Trigonal RuIr2Co2 from first principles

The starting structure is that of Co (Fm-3m), with 2/5 of the Co replaced by Ir and 1/5 of the Co replaced by Ru in one ordered arrangement.

The geometry is from r2SCAN (our DFT code, 500 eV cutoff) under symmetry constraints. Single-point runs followed with BEEF-vdW (VASP). Values from PBEsol (our DFT code) and the machine-learned potential SevenNet-0 follow a separate relaxation.

Computing times, on virtual CPUs of a shared AMD EPYC server
Method | k-points | One run
r2SCAN (our DFT code) | 16×16×16 | 2.1 min on 4 CPUs
r2SCAN (VASP) | 16×16×16 | not given
PBEsol (our DFT code) | 16×16×16 | 80 s on 4 CPUs
BEEF-vdW (VASP) | 16×16×16 | not given
r2SCAN+rVV10 (our DFT code) | 16×16×16 | 1.9 min on 2 CPUs
SevenNet-0 | n/a | under 1 s on 1 CPU
PBEsol+DMFT (w2dynamics) | 14×14×14 | not given
One run is the wall time to compute the 5-atom cell from scratch, at fixed geometry with those k-points, plus any analysis of its bands, orbitals and charges, which differs between methods. DMFT's k-points and times are for primitive cells, which can have fewer atoms, and one run covers its bands and all the iterations of its loop.

r2SCAN tends to overstate a metal's moments. BEEF-vdW is a GGA with nonlocal correlation for dispersion forces, fitted with surface chemistry in mind. The density of states is a broadened average over interpolated bands, and can be 20% or more from the value at the Fermi level itself. The spins were started parallel, and another order may lie lower.

The crystal is trigonal (R-3m). Its primitive cell in extended XYZ format, in Å:
5
Lattice="-1.3312 2.3057 0 1.3312 2.3057 0 -1.3312 -0.7686 -10.6312" pbc="T T T"
Co 0 3.074 -2.089
Co -1.331 0.769 -8.542
Ru 0 0 0
Ir -1.331 2.306 -6.444
Ir 0 1.537 -4.187

Formation energy (eV/atom): r2SCAN gives 0.132, PBEsol gives 0.115, SevenNet-0 gives 0.080
Spin moment per atom (μB): r2SCAN gives 0.96, PBEsol gives 0.53, BEEF-vdW gives 0.63
Volume per atom (Å³): r2SCAN gives 13.05, PBEsol gives 12.62, SevenNet-0 gives 13.25
Bulk modulus (GPa): PBEsol gives 301, SevenNet-0 gives 277
Density of states at E_F (states/eV per atom): r2SCAN gives 1.08, PBEsol gives 1.25, BEEF-vdW gives 1.28
Shear modulus (GPa): PBEsol gives 184, SevenNet-0 gives 62
Debye temperature from elasticity (K): PBEsol gives 483, SevenNet-0 gives 288
Highest phonon at Γ (cm⁻¹): PBEsol gives 266, SevenNet-0 gives 237

It has no band gap in r2SCAN, and the states at the Fermi level are mainly Co d, Ir d and Ru d. Dynamical mean-field theory (PBEsol+DMFT in w2dynamics; U = 7.3 eV and J = 0.88 eV on Co d; U = 4.7 eV and J = 0.62 eV on Ru d) describes the paramagnet at 600 K. Such results depend on U and J. The paramagnet is a Fermi liquid. It has a mass enhancement of 1.7 and no large unscreened d moment.

At 0 K, PBEsol finds no imaginary vibration at the zone centre. In r2SCAN it is unstable against its elements.